Crystal record: Hf4Ni4SiGe3 (P-43m)

Hf4Ni4SiGe3 was modelled from HfNiSi (F-43m; itself made from CoSi2 by substitution) by replacing 75% of the Si by Ge in an ordered pattern.

The geometry is from PBE (VASP, 500 eV cutoff) under symmetry constraints. Single-point runs followed with r2SCAN (VASP). Values from the machine-learned potential MACE-MPA-0 follow a separate relaxation.

Computing times, on virtual CPUs of a shared server
Method | k-points | One run
PBE (VASP) | 5×5×5 | 3.4 min on 1 CPU
r2SCAN (VASP) | 5×5×5 | 4 min on 2 CPUs
MACE-MPA-0 | n/a | under 1 s on 1 CPU
One run is the wall time to compute the 12-atom cell from scratch, at fixed geometry with those k-points, plus any analysis of its bands, orbitals and charges, which differs between methods.

The properties listed below are for a state with no moment on Ni.

The crystal is cubic (P-43m). Its primitive cell in fractional coordinates:
a, b, c = 5.839, 5.839, 5.839 Å; α, β, γ = 90°, 90°, 90°
Ge 0.75 0.75 0.75
Ge 0.75 0.25 0.25
Ge 0.25 0.75 0.25
Si 0.25 0.25 0.75
Ni 0.003 0.003 0.997
Ni 0.003 0.497 0.503
Ni 0.497 0.003 0.503
Ni 0.497 0.497 0.997
Hf 0.25 0.25 0.25
Hf 0.25 0.75 0.75
Hf 0.75 0.25 0.75
Hf 0.75 0.75 0.25

Property | Method and value
Band gap (eV) | PBE gives 0.59, r2SCAN gives 0.69
Formation energy (eV/atom) | PBE gives −0.759, MACE-MPA-0 gives −0.730
Volume per atom (Å³) | PBE gives 16.59, MACE-MPA-0 gives 16.55
Bulk modulus (GPa) | MACE-MPA-0 gives 153
Harmonic-mean electron mass (m_e) | PBE gives 0.626
Harmonic-mean hole mass (m_e) | PBE gives 0.54

In PBE the gap is direct in this ordered cell; the valence edge is mainly Hf d and Ni p; the conduction edge is mainly Ni d and Hf d.

At 0 K, PBE finds no imaginary vibration at the zone centre.